Relaxed structures: SrMgF4

Superlattices of SrMgF4 and SrZnF4 were built with (001) interfaces. Each has n planes of Mg and then n of Zn, and n was varied. Each stands free: its atoms and lattice relaxed, so the two kinds of layer share one in-plane lattice. The two pure crystals are given unstrained, in the same structure.

Sr2MgZnF8 (P4/mmm), 2 + 2 superlattice, unstable to distortion according to a learned potential, relaxed in PBEsol:
{"group": "P4/mmm", "cell": {"a": 3.761, "c": 22.024}, "sites": [["F", "4i", 0, 0.5, 0.0694], ["F", "4i", 0, 0.5, 0.1806], ["F", "4i", 0, 0.5, 0.3195], ["F", "4i", 0, 0.5, 0.4305], ["Mg", "2h", 0.5, 0.5, 0.375], ["Sr", "1a", 0, 0, 0], ["Sr", "1b", 0, 0, 0.5], ["Sr", "2g", 0, 0, 0.25], ["Zn", "2h", 0.5, 0.5, 0.125]]}
